Crystal record: Pd2AgSn (Fm-3m)

This crystal was modelled from Ni2AgSn (Fm-3m; itself made from Ni2CuSn by substitution) by replacing Ni by Pd.

The geometry is from PBEsol (VASP, 450 eV cutoff) under symmetry constraints. Values from the machine-learned potential SevenNet-l3i5 follow a separate relaxation.

Computing times, on virtual CPUs of a shared server
Method | k-points | One run
PBEsol (VASP) | 11×11×11 | not given
r2SCAN (GPAW) | 11×11×11 | 6.9 min on 6 CPUs
SevenNet-l3i5 | n/a | under 1 s on 1 CPU
One run is the wall time to compute the 4-atom cell from scratch, at fixed geometry with those k-points, plus any analysis of its bands, orbitals and charges, which differs between methods.

The density of states is a broadened average over interpolated bands, and can be 20% or more from the value at the Fermi level itself.

The crystal is cubic (Fm-3m). Its primitive cell in POSCAR format:
Pd2AgSn
1.0
-2.26 -3.1961 2.26
2.26 -3.1961 2.26
0 0 4.52
Pd Ag Sn
2 1 1
Direct
0.25 0.25 0.25
0.75 0.75 0.75
0 0 0
0.5 0.5 0.5

Method | Formation energy (eV/atom) | Volume per atom (Å³) | Density of states within 0.4 eV of E_F (states/eV per atom)
PBEsol | −0.412 | 16.32 | 0.39
SevenNet-l3i5 | −0.403 | 17.25 | n/a

It has no band gap in PBEsol.

At 0 K, SevenNet-l3i5 finds it unstable against strain.